Crystal record: Eu2Ir3Al9 (Cmcm)

The starting structure is that of Gd2Ir3Al9 (Cmcm), with Gd replaced by Eu.

Method
VASP relaxed the atoms and the lattice in PBE+U, with PBE PAW potentials (Al, Eu, Ir), a 520 eV cutoff, Gaussian smearing of 0.1 eV, U = 6 eV on Eu f and 4×4×3 k-points along the computed cell's own vectors. The spins are collinear and spin–orbit coupling is left out, so no moment has an orbital part. An atom's moment is the part within a sphere round it, so the atoms' moments needn't add up to the cell's. In a test, a search of spin orders like the one below ended with antiparallel spins for three in four known antiferromagnets, and with parallel ones for seven in eight ferromagnets.

Computing times, on virtual CPUs of a shared server
Method | k-points | Work | Runs | Total CPU time
PBE+U (VASP) | 4×4×3 | 1 cell of 28 atoms, relaxed | 6 | 35 h
A total includes any relaxation, mostly from another method's geometry, and further runs for band edges, spin states, other properties or references, whose cells and meshes can differ.

The PBE+U formation energy is against the pure elements, each relaxed by the same method, and has no fitted corrections. In a test on known compounds, such values lay typically 0.05 eV per atom from measured enthalpies, and over 0.18 in one case of ten. It doesn't show whether the crystal is stable against other compounds.

Structure
The crystal is orthorhombic (Cmcm). Its 28-atom cell in extended XYZ format, in Å:
28
Lattice="6.5452 -3.8462 0 6.5452 3.8462 0 0 0 9.7672" pbc="T T T"
Al 8.73 2.546 5.577
Al 4.36 -2.546 0.694
Al 8.73 -2.546 4.19
Al 7.918 0.463 7.325
Al 4.36 2.546 5.577
Al 6.545 1.278 0.396
Al 6.545 -1.278 9.371
Al 6.545 1.278 4.488
Al 6.545 -2.828 2.442
Al 6.545 -1.278 5.28
Al 5.172 0.463 7.325
Al 7.918 -0.463 2.442
Al 4.36 2.546 9.073
Al 8.73 -2.546 0.694
Al 4.36 -2.546 4.19
Al 6.545 2.828 7.325
Al 5.172 -0.463 2.442
Al 8.73 2.546 9.073
Eu 4.442 -2.557 7.325
Eu 8.649 -2.557 7.325
Eu 4.442 2.557 2.442
Eu 8.649 2.557 2.442
Ir 8.771 0 0
Ir 4.319 0 4.884
Ir 0 0 0
Ir 4.319 0 0
Ir 0 0 4.884
Ir 8.771 0 4.884

Spin moments in μB, in the same order of atoms:
PBE+U: 0.00 0.00 0.00 0.00 0.00 0.00 0.00 0.00 0.00 0.00 0.00 0.00 0.00 0.00 0.00 0.00 0.00 0.00 6.69 −6.69 −6.69 6.69 0.00 0.00 0.00 0.00 0.00 0.00

Results
Net spin moment of the 28-atom cell: PBE+U gives 0.00 μB
Formation energy: PBE+U gives −0.715 eV/atom
Volume: PBE+U gives 17.56 Å³ per atom

In PBE+U the state given has antiparallel spins that cancel, and no gap or one of under 0.1 eV. Its spins started with sizes of 7 μB on Eu. The crystal was first relaxed from a start with parallel spins, and two other patterns of signs were then tried at that geometry. The lower lay 2 meV per atom of Eu below the first state, so it was relaxed in its turn and is the one given. The first had parallel spins, with a net moment of 28.46 μB for this cell. So small a difference leaves the true order open. The relaxation kept the symmetry of the atoms and their starting spins. Any distortions of under 0.02 Å were then averaged out.